Relaxed structures from a DFT study of interstitial Ru in ZrO2 (Pca21)

They can include metastable forms and reference structures, such as a clean host or a free molecule. Learned potentials proposed many of the starting structures, and made any amorphous part.

A periodic cell (O64RuZr32, charge -2), relaxed in DD-RSH-CAM:
97
Lattice="10.5722 0 0 5.2861 -10.1442 0 5.2861 0 -10.1948" pbc="T T T"
Zr 18.683 -6.245 -10.154
Zr 16.001 -3.899 -10.191
Zr 10.691 -3.848 -10.163
Zr 7.978 -1.198 -10.165
Zr 13.372 -1.18 -10.177
Zr 10.914 -8.938 -10.097
Zr 16.198 -8.868 -10.083
Zr 13.362 -6.215 -10.004
O 14.666 -9.966 -9.009
O 19.932 -9.958 -8.941
O 17.283 -5.252 -8.887
O 9.344 -4.877 -8.88
O 14.636 -4.843 -8.871
O 12.053 -0.146 -8.885
O 11.955 -5.223 -8.845
O 6.587 -0.371 -8.793
O 5.983 -2.921 -8.376
O 11.302 -2.829 -8.374
O 8.651 -2.222 -8.369
O 13.926 -2.208 -8.367
O 11.226 -7.938 -8.251
O 16.581 -7.913 -8.305
O 8.627 -7.245 -8.339
O 13.884 -7.028 -8
Zr 13.008 -8.895 -7.684
Zr 18.395 -8.958 -7.61
Zr 10.375 -6.217 -7.583
Zr 15.686 -6.201 -7.553
Zr 7.731 -3.87 -7.616
Zr 13.038 -3.873 -7.588
Zr 5.095 -1.197 -7.637
Zr 10.387 -1.181 -7.648
O 9.131 -9.998 -6.39
O 14.413 -9.971 -6.425
O 11.774 -0.174 -6.397
O 6.481 -5.217 -6.297
O 11.745 -5.212 -6.325
O 9.101 -4.907 -6.336
O 14.424 -4.843 -6.283
O 6.478 -0.14 -6.326
O 9.85 -2.202 -5.86
O 7.241 -7.961 -5.824
O 9.849 -7.277 -5.822
O 15.19 -7.248 -5.758
O 12.475 -2.856 -5.84
O 7.191 -2.838 -5.844
O 4.57 -2.224 -5.822
O 12.502 -7.928 -5.745
Zr 16.007 -8.983 -5.139
Zr 10.749 -8.939 -5.072
Zr 10.722 -3.87 -5.054
Zr 8.068 -1.163 -5.119
Zr 13.397 -1.21 -5.095
Zr 8.09 -6.278 -5.049
Zr 13.422 -6.285 -5.049
Zr 5.435 -3.88 -5.014
O 9.392 -10.025 -3.895
O 14.638 -9.991 -3.866
O 11.976 -0.231 -3.865
O 6.786 -5.253 -3.755
O 12.054 -5.24 -3.799
O 9.401 -4.937 -3.804
O 6.73 -0.189 -3.796
O 14.726 -4.976 -3.749
O 5.955 -7.959 -3.413
O 3.378 -2.3 -3.372
O 11.282 -7.949 -3.256
O 8.685 -7.337 -3.331
O 6.002 -2.878 -3.27
O 11.275 -2.887 -3.289
O 8.629 -2.251 -3.344
O 13.937 -7.301 -3.239
Zr 7.676 -8.978 -2.637
Zr 10.348 -1.21 -2.56
Zr 13.044 -8.974 -2.546
Zr 10.399 -6.269 -2.522
Zr 7.757 -3.885 -2.483
Zr 13.057 -3.907 -2.52
Zr 5.095 -1.201 -2.533
Zr 5.178 -6.342 -2.44
O 3.613 -0.148 -1.523
O 14.287 -10.081 -1.346
O 11.763 -5.259 -1.254
O 9.118 -4.912 -1.251
O 1.03 -0.176 -1.312
O 6.416 -5.122 -1.233
O 3.808 -4.92 -1.232
O 6.395 -0.139 -1.243
O 7.015 -7.64 -1.117
O 12.421 -2.876 -0.783
O 9.804 -2.253 -0.754
O 12.558 -7.919 -0.73
O 4.551 -7.282 -0.67
O 9.93 -7.223 -0.704
O 7.177 -2.816 -0.735
O 4.517 -2.26 -0.745
Ru 8.377 -8.69 -0.124

A periodic cell (O64RuZr32, charge +3, atomic moments summing to 0.9 μB), relaxed in r2SCAN:
97
Lattice="10.5722 0 0 5.2861 -10.1442 0 5.2861 0 -10.1948" pbc="T T T"
Zr 10.703 -8.935 -10.15
Zr 8.091 -1.364 -10.162
Zr 13.472 -1.228 -10.169
Zr 16.429 -8.928 -10.114
Ru 13.856 -8.727 -9.92
O 12.436 -10 -9.023
O 15.022 -10.036 -8.997
O 20.191 -10.066 -8.851
O 12.011 -5.218 -8.902
O 17.308 -5.198 -8.901
O 9.379 -4.856 -8.906
O 14.66 -4.883 -8.918
O 12.322 -0.065 -8.87
O 13.898 -7.325 -8.485
O 6.138 -2.717 -8.533
O 8.693 -7.28 -8.45
O 11.35 -2.819 -8.432
O 13.992 -2.258 -8.364
O 8.706 -2.212 -8.386
O 11.289 -7.904 -8.311
O 16.684 -7.879 -8.333
Zr 15.735 -6.225 -7.651
Zr 10.399 -6.241 -7.635
Zr 7.796 -3.876 -7.635
Zr 13.047 -3.877 -7.609
Zr 10.476 -1.222 -7.586
Zr 18.465 -8.879 -7.502
Zr 5.115 -1.303 -7.518
Zr 12.979 -8.83 -7.339
O 14.395 -10.004 -6.376
O 6.491 -5.268 -6.36
O 14.447 -4.897 -6.37
O 11.764 -0.158 -6.35
O 6.449 -0.133 -6.373
O 9.112 -10.024 -6.28
O 11.781 -5.265 -6.347
O 9.123 -4.896 -6.347
O 14.998 -7.358 -5.988
O 9.75 -7.34 -5.897
O 12.439 -2.869 -5.858
O 7.123 -2.831 -5.902
O 7.155 -7.937 -5.759
O 4.5 -2.256 -5.795
O 9.811 -2.233 -5.849
O 12.376 -7.899 -5.645
Zr 15.962 -8.96 -5.124
Zr 8.08 -6.249 -5.065
Zr 13.379 -6.207 -5.066
Zr 5.441 -3.918 -5.074
Zr 10.698 -3.905 -5.079
Zr 8.064 -1.208 -5.094
Zr 13.319 -1.23 -5.052
Zr 10.636 -8.966 -5.021
O 9.296 -9.978 -3.756
O 14.612 -9.959 -3.822
O 11.959 -5.29 -3.803
O 6.696 -5.242 -3.811
O 9.343 -4.917 -3.808
O 14.619 -4.893 -3.821
O 6.67 -0.206 -3.829
O 11.937 -0.205 -3.832
O 5.979 -7.945 -3.306
O 8.657 -7.292 -3.281
O 13.956 -7.269 -3.313
O 6 -2.861 -3.287
O 11.285 -2.873 -3.308
O 3.354 -2.209 -3.265
O 8.643 -2.194 -3.317
O 11.245 -8.002 -3.198
Zr 7.694 -8.986 -2.655
Zr 13.082 -8.98 -2.6
Zr 13.035 -3.908 -2.584
Zr 7.77 -3.85 -2.572
Zr 5.124 -6.26 -2.537
Zr 10.42 -6.284 -2.548
Zr 5.131 -1.196 -2.534
Zr 10.412 -1.17 -2.541
O 11.782 -5.29 -1.253
O 6.521 -5.214 -1.276
O 3.876 -4.855 -1.279
O 9.193 -4.855 -1.296
O 6.558 -0.221 -1.254
O 1.155 -0.124 -1.261
O 8.996 -9.971 -1.243
O 14.425 -9.931 -1.233
O 12.627 -7.872 -0.823
O 7.222 -7.808 -0.793
O 12.492 -2.917 -0.808
O 9.885 -2.21 -0.774
O 4.638 -7.219 -0.72
O 7.255 -2.892 -0.728
O 4.58 -2.185 -0.747
O 9.829 -7.343 -0.612
Zr 13.425 -6.188 -0.005
Zr 8.072 -6.001 -0.035
Zr 5.46 -3.854 -0.006
Zr 10.761 -3.882 -0.024
